Relaxed structures: Au3AgIn3Sb2

Biaxial strain was applied to Au3AgIn3Sb2 in the (110) plane. Positive strain is tensile. Indices refer to the conventional cell of the ordered crystal (I-4m2). The atoms and the rest of the lattice relaxed, so that the only stress is the imposed one.

Au3AgIn3Sb2 (I-4m2), unstable to distortion according to a learned potential, relaxed in PBEsol:
{"group": "I-4m2", "cell": {"a": 4.691, "c": 19.217}, "sites": [["Ag", "2d", 0, 0.5, 0.75], ["Au", "2a", 0, 0, 0], ["Au", "4e", 0, 0, 0.331], ["In", "2c", 0, 0.5, 0.25], ["In", "4f", 0, 0.5, 0.5923], ["Sb", "4f", 0, 0.5, 0.0818]]}

Au3AgIn3Sb2 (I-4m2), unstable to distortion according to a learned potential, relaxed in HSE06:
{"group": "I-4m2", "cell": {"a": 4.728, "c": 19.452}, "sites": [["Ag", "2d", 0, 0.5, 0.75], ["Au", "2a", 0, 0, 0], ["Au", "4e", 0, 0, 0.3325], ["In", "2c", 0, 0.5, 0.25], ["In", "4f", 0, 0.5, 0.5916], ["Sb", "4f", 0, 0.5, 0.0815]]}

Au3AgIn3Sb2 (I-4m2), -1% biaxial strain in the (110) plane, relaxed in r2SCAN:
{"group": "F222", "cell": {"a": 6.612, "b": 6.778, "c": 19.229}, "sites": [["Ag", "4c", 0.25, 0.25, 0.25], ["Au", "4a", 0, 0, 0], ["Au", "8g", 0, 0, 0.331], ["In", "4d", 0.25, 0.25, 0.75], ["In", "8h", 0.25, 0.25, 0.0926], ["Sb", "8h", 0.25, 0.25, 0.5813]]}

Au3AgIn3Sb2 (I-4m2), -1% biaxial strain in the (110) plane, relaxed in PBEsol:
{"group": "F222", "cell": {"a": 6.569, "b": 6.734, "c": 19.023}, "sites": [["Ag", "4c", 0.25, 0.25, 0.25], ["Au", "4a", 0, 0, 0], ["Au", "8g", 0, 0, 0.331], ["In", "4d", 0.25, 0.25, 0.75], ["In", "8h", 0.25, 0.25, 0.0924], ["Sb", "8h", 0.25, 0.25, 0.5817]]}

Au3AgIn3Sb2 (I-4m2), -1% biaxial strain in the (110) plane, relaxed in HSE06:
{"group": "F222", "cell": {"a": 6.619, "b": 6.781, "c": 19.255}, "sites": [["Ag", "4c", 0.25, 0.25, 0.25], ["Au", "4a", 0, 0, 0], ["Au", "8g", 0, 0, 0.3324], ["In", "4d", 0.25, 0.25, 0.75], ["In", "8h", 0.25, 0.25, 0.0916], ["Sb", "8h", 0.25, 0.25, 0.5814]]}

Au3AgIn3Sb2 (I-4m2), -2% biaxial strain in the (110) plane, relaxed in r2SCAN:
{"group": "F222", "cell": {"a": 6.545, "b": 6.877, "c": 19.034}, "sites": [["Ag", "4c", 0.25, 0.25, 0.25], ["Au", "4a", 0, 0, 0], ["Au", "8g", 0, 0, 0.331], ["In", "4d", 0.25, 0.25, 0.75], ["In", "8h", 0.25, 0.25, 0.0926], ["Sb", "8h", 0.25, 0.25, 0.5812]]}

Au3AgIn3Sb2 (I-4m2), -2% biaxial strain in the (110) plane, relaxed in PBEsol:
{"group": "F222", "cell": {"a": 6.502, "b": 6.831, "c": 18.831}, "sites": [["Ag", "4c", 0.25, 0.25, 0.25], ["Au", "4a", 0, 0, 0], ["Au", "8g", 0, 0, 0.3309], ["In", "4d", 0.25, 0.25, 0.75], ["In", "8h", 0.25, 0.25, 0.0925], ["Sb", "8h", 0.25, 0.25, 0.5816]]}

Au3AgIn3Sb2 (I-4m2), -2% biaxial strain in the (110) plane, relaxed in HSE06:
{"group": "F222", "cell": {"a": 6.553, "b": 6.874, "c": 19.061}, "sites": [["Ag", "4c", 0.25, 0.25, 0.25], ["Au", "4a", 0, 0, 0], ["Au", "8g", 0, 0, 0.3324], ["In", "4d", 0.25, 0.25, 0.75], ["In", "8h", 0.25, 0.25, 0.0917], ["Sb", "8h", 0.25, 0.25, 0.5813]]}

Au3AgIn3Sb2 (I-4m2), -3% biaxial strain in the (110) plane, relaxed in r2SCAN:
{"group": "F222", "cell": {"a": 6.479, "b": 6.981, "c": 18.84}, "sites": [["Ag", "4c", 0.25, 0.25, 0.25], ["Au", "4a", 0, 0, 0], ["Au", "8g", 0, 0, 0.331], ["In", "4d", 0.25, 0.25, 0.75], ["In", "8h", 0.25, 0.25, 0.0927], ["Sb", "8h", 0.25, 0.25, 0.581]]}

Au3AgIn3Sb2 (I-4m2), -3% biaxial strain in the (110) plane, relaxed in PBEsol:
{"group": "F222", "cell": {"a": 6.436, "b": 6.935, "c": 18.639}, "sites": [["Ag", "4c", 0.25, 0.25, 0.25], ["Au", "4a", 0, 0, 0], ["Au", "8g", 0, 0, 0.3309], ["In", "4d", 0.25, 0.25, 0.75], ["In", "8h", 0.25, 0.25, 0.0926], ["Sb", "8h", 0.25, 0.25, 0.5813]]}

Au3AgIn3Sb2 (I-4m2), -3% biaxial strain in the (110) plane, relaxed in HSE06:
{"group": "F222", "cell": {"a": 6.486, "b": 6.975, "c": 18.866}, "sites": [["Ag", "4c", 0.25, 0.25, 0.25], ["Au", "4a", 0, 0, 0], ["Au", "8g", 0, 0, 0.3323], ["In", "4d", 0.25, 0.25, 0.75], ["In", "8h", 0.25, 0.25, 0.0918], ["Sb", "8h", 0.25, 0.25, 0.5811]]}

Au3AgIn3Sb2 (I-4m2), -3% biaxial strain in the (110) plane, other dimensions held, relaxed in r2SCAN:
{"group": "F222", "cell": {"a": 6.479, "b": 6.679, "c": 18.84}, "sites": [["Ag", "4c", 0.25, 0.25, 0.25], ["Au", "4a", 0, 0, 0], ["Au", "8g", 0, 0, 0.3311], ["In", "4d", 0.25, 0.25, 0.75], ["In", "8h", 0.25, 0.25, 0.0921], ["Sb", "8h", 0.25, 0.25, 0.5815]]}

Au3AgIn3Sb2 (I-4m2), -3% biaxial strain in the (110) plane, other dimensions held, relaxed in PBEsol:
{"group": "F222", "cell": {"a": 6.436, "b": 6.635, "c": 18.639}, "sites": [["Ag", "4c", 0.25, 0.25, 0.25], ["Au", "4a", 0, 0, 0], ["Au", "8g", 0, 0, 0.331], ["In", "4d", 0.25, 0.25, 0.75], ["In", "8h", 0.25, 0.25, 0.0919], ["Sb", "8h", 0.25, 0.25, 0.5819]]}

Au3AgIn3Sb2 (I-4m2), -3% biaxial strain in the (110) plane, other dimensions held, relaxed in HSE06:
{"group": "F222", "cell": {"a": 6.486, "b": 6.686, "c": 18.866}, "sites": [["Ag", "4c", 0.25, 0.25, 0.25], ["Au", "4a", 0, 0, 0], ["Au", "8g", 0, 0, 0.3322], ["In", "4d", 0.25, 0.25, 0.75], ["In", "8h", 0.25, 0.25, 0.0914], ["Sb", "8h", 0.25, 0.25, 0.5816]]}
